FeAl2F9 (P-3m1)

The starting structure is that of AlF3 (P321), with 1/3 of the Al replaced by Fe in one ordered arrangement.

We optimised the atoms and lattice with plane-wave PBE in GPAW, keeping the symmetry. For comparison we relaxed it with the machine-learned potential SevenNet-0.

Computing times, on virtual CPUs of a shared server
Method | k-points | One run
PBE (GPAW) | 6×6×4 | 1.7 min on 6 CPUs
r2SCAN (VASP) | 6×6×4 | not given
SevenNet-0 | n/a | under 1 s on 1 CPU
One run is the wall time to compute the 12-atom cell from scratch, at fixed geometry with those k-points, plus any analysis of its bands, orbitals and charges, which differs between methods.

PBE often misses the gap of magnetic compounds like this one. The spins were started parallel, and another order may lie lower.

Property | PBE | SevenNet-0
Formation energy (eV/atom) | −3.024 | n/a
Bulk modulus (GPa) | 115 | 101
Shear modulus (GPa) | 62 | 57

At 0 K, PBE finds no imaginary vibration at the zone centre, though SevenNet-0 finds it unstable, with imaginary vibration in a supercell of 48 atoms (down to 46i cm⁻¹).

The crystal is trigonal (P-3m1). Its primitive cell in POSCAR format:
FeAl2F9
1.0
5.2892 0 0
-2.6446 4.5806 0
0 0 6.5066
F Al Fe
9 2 1
Direct
0 0.5 0.5
0.5 0 0.5
0.5 0.5 0.5
0.172 0.344 0.8229
0.172 0.828 0.8229
0.656 0.828 0.8229
0.828 0.172 0.1771
0.344 0.172 0.1771
0.828 0.656 0.1771
0.6667 0.3333 0.3423
0.3333 0.6667 0.6577
0 0 0

Al has 6 F at 1.83 to 1.84 Å; Fe has 6 F at 1.95 Å.